Relaxed structures: Mg2SnGeN4

In Mg2SnGeN4, a fraction x of the Ge atoms was replaced by Si. Every composition used one cell of 16 atoms with 2 of these sites, and the atoms and the lattice relaxed.

Mg2SnGeN4 (Pc), relaxed in PBEsol:
{"group": "Pc", "cell": {"a": 5.332, "b": 6.776, "c": 5.691, "beta": 90.02}, "sites": [["Ge", "2a", 0.5004, 0.1171, 0.0794], ["Mg", "2a", 0.4951, 0.3673, 0.581], ["Mg", "2a", 0.9942, 0.1199, 0.4139], ["N", "2a", 0.3872, 0.3535, 0.9427], ["N", "2a", 0.3897, 0.102, 0.3969], ["N", "2a", 0.85, 0.1228, 0.0801], ["N", "2a", 0.8875, 0.3746, 0.5813], ["Sn", "2a", 0.9979, 0.3676, 0.9249]]}

Mg2SnGeN4 (Pc), relaxed in r2SCAN:
{"group": "Pc", "cell": {"a": 5.328, "b": 6.765, "c": 5.69, "beta": 90.01}, "sites": [["Ge", "2a", 0.5006, 0.117, 0.0795], ["Mg", "2a", 0.4956, 0.3673, 0.5812], ["Mg", "2a", 0.9936, 0.1199, 0.4138], ["N", "2a", 0.3872, 0.3531, 0.9426], ["N", "2a", 0.3897, 0.1018, 0.3966], ["N", "2a", 0.8496, 0.1228, 0.0802], ["N", "2a", 0.8878, 0.3748, 0.5815], ["Sn", "2a", 0.998, 0.3674, 0.9247]]}

Mg4Sn2SiGeN8 (P1), relaxed in PBEsol:
16
Lattice="5.2842 -0.0026 0.0013 -0.0033 6.7539 -0.007 0.0014 -0.0059 5.6211" pbc="T T T"
N 2.06 4.437 0.271
Sn 5.271 4.298 0.404
N 2.081 0.595 0.544
Mg 5.255 0.782 0.463
Ge 2.645 0.759 2.364
N 4.504 0.811 2.355
N 4.699 4.237 2.357
Mg 2.611 4.3 2.359
N 2.058 2.385 3.099
Sn 5.272 2.48 3.218
Mg 5.253 5.946 3.32
N 2.072 6.075 3.479
Mg 2.612 2.467 5.17
N 4.707 2.522 5.177
Si 2.641 5.948 5.176
N 4.39 5.913 5.172

Mg4Sn2SiGeN8 (P1), relaxed in r2SCAN:
16
Lattice="5.28 -0.0023 0.0008 -0.0029 6.7434 -0.0066 0.0008 -0.0056 5.62" pbc="T T T"
N 2.058 4.434 0.271
Sn 5.267 4.293 0.405
N 2.08 0.593 0.545
Mg 5.247 0.782 0.464
Ge 2.644 0.757 2.363
N 4.498 0.81 2.354
N 4.697 4.23 2.355
Mg 2.611 4.292 2.358
N 2.056 2.379 3.098
Sn 5.268 2.475 3.218
Mg 5.245 5.936 3.319
N 2.071 6.067 3.481
Mg 2.612 2.464 5.167
N 4.704 2.52 5.174
Si 2.64 5.94 5.175
N 4.385 5.905 5.17
